Relaxed structures: NaSbTe2

One point defect at a time was put into NaSbTe2: Te-on-Na antisite; Cu interstitial. The perfect cell has 28 atoms. Its lattice was held, and the atoms relaxed.

A neutral Te-on-Na antisite in NaSbTe2 (R-3m), 28-atom cell, relaxed in r2SCAN (VASP):
{"group": "R-3", "cell": {"a": 11.647, "c": 22.697}, "sites": [["Na", "18f", 0.0468, 0.8116, 0.6664], ["Sb", "3b", 0, 0, 0.5], ["Sb", "18f", 0.0391, 0.8014, 0.1671], ["Te", "3a", 0, 0, 0], ["Te", "6c", 0, 0, 0.2426], ["Te", "18f", 0.0491, 0.812, 0.9127], ["Te", "18f", 0.0502, 0.8105, 0.4228]]}

A neutral Te-on-Na antisite in NaSbTe2 (R-3m), 28-atom cell, relaxed in PBEsol (VASP):
{"group": "R-3", "cell": {"a": 11.534, "c": 22.555}, "sites": [["Na", "18f", 0.0476, 0.235, 0.6668], ["Sb", "3b", 0, 0, 0.5], ["Sb", "18f", 0.0396, 0.2377, 0.1667], ["Te", "3a", 0, 0, 0], ["Te", "6c", 0, 0, 0.242], ["Te", "18f", 0.0473, 0.2346, 0.9127], ["Te", "18f", 0.0507, 0.2398, 0.423]]}

A neutral Cu interstitial in NaSbTe2 (R-3m), 28-atom cell, spin-polarized, relaxed in r2SCAN (VASP):
{"group": "R3", "cell": {"a": 11.647, "c": 22.697}, "sites": [["Cu", "3a", 0, 0, 0.8013], ["Na", "3a", 0, 0, 0.4277], ["Na", "9b", 0.0439, 0.8051, 0.0958], ["Na", "9b", 0.1243, 0.401, 0.4274], ["Sb", "3a", 0, 0, 0.9332], ["Sb", "9b", 0.0518, 0.811, 0.5983], ["Sb", "9b", 0.1397, 0.4307, 0.9263], ["Te", "3a", 0, 0, 0.1834], ["Te", "3a", 0, 0, 0.683], ["Te", "9b", 0.0436, 0.8128, 0.8479], ["Te", "9b", 0.0449, 0.8104, 0.3367], ["Te", "9b", 0.1412, 0.4317, 0.6733], ["Te", "9b", 0.1515, 0.4322, 0.1869]]}

A neutral Cu interstitial in NaSbTe2 (R-3m), 28-atom cell, spin-polarized, relaxed in PBEsol (VASP):
{"group": "R3", "cell": {"a": 11.534, "c": 22.555}, "sites": [["Cu", "3a", 0, 0, 0.9126], ["Na", "3a", 0, 0, 0.2869], ["Na", "9b", 0.0571, 0.2668, 0.9535], ["Na", "9b", 0.1376, 0.7107, 0.2853], ["Sb", "3a", 0, 0, 0.7813], ["Sb", "9b", 0.0429, 0.2363, 0.4551], ["Sb", "9b", 0.1453, 0.7195, 0.7822], ["Te", "3a", 0, 0, 0.0313], ["Te", "3a", 0, 0, 0.5313], ["Te", "9b", 0.0417, 0.2351, 0.7078], ["Te", "9b", 0.0528, 0.2334, 0.1937], ["Te", "9b", 0.1436, 0.7108, 0.0448], ["Te", "9b", 0.1454, 0.7096, 0.5323]]}
